Computed properties of AuGa4 (Ccce)

The starting structure is that of AuSn4 (Aea2), with Sn replaced by Ga.

Method
PBEsol: plane-wave DFT (GPAW), gave the structure
PET-OMat-S: machine-learned potential, relaxed for itself
r2SCAN: meta-GGA DFT (our DFT code), relaxed for itself
PBE: plane-wave DFT (our DFT code), relaxed for itself

Computing times, on virtual CPUs of a shared Intel Xeon (Granite Rapids) server
Method | k-points | One run
PBEsol (GPAW) | 6×7×7 | not given
PBE (our DFT code) | 6×7×7 | 57 s on 1 CPU
r2SCAN (our DFT code) | 6×7×7 | 3.2 min on 1 CPU
PET-OMat-S | n/a | under 1 s on 1 CPU
One run is the wall time to compute the 10-atom cell from scratch, at fixed geometry with those k-points, plus any analysis of its bands, orbitals and charges, which differs between methods.

The density of states is a broadened average over interpolated bands, and can be 20% or more from the value at the Fermi level itself.

Structure
{"space_group": "Ccce (No. 68, origin choice 1)", "abc_angstrom": [5.532, 11.681, 5.674], "angles": [90, 90, 90], "sites": [["Ga", "16i", 0.3254, 0.1439, 0.3213], ["Au", "4b", 0, 0, 0.5]]}

Stability
At 0 K, PET-OMat-S finds no imaginary vibration in a supercell of 80 atoms.

Properties
Method | Formation energy (eV/atom) | Volume per atom (Å³) | Bulk modulus (GPa) | Density of states within 0.4 eV of E_F (states/eV per atom)
PBEsol | −0.135 | 18.33 | n/a | 0.35
PET-OMat-S | −0.112 | 19.27 | 59 | n/a
r2SCAN | −0.061 | 18.41 | n/a | 0.33
PBE | −0.108 | 19.32 | n/a | 0.37

It has no band gap in PBEsol, and the states at the Fermi level are mainly Ga p and Ga s.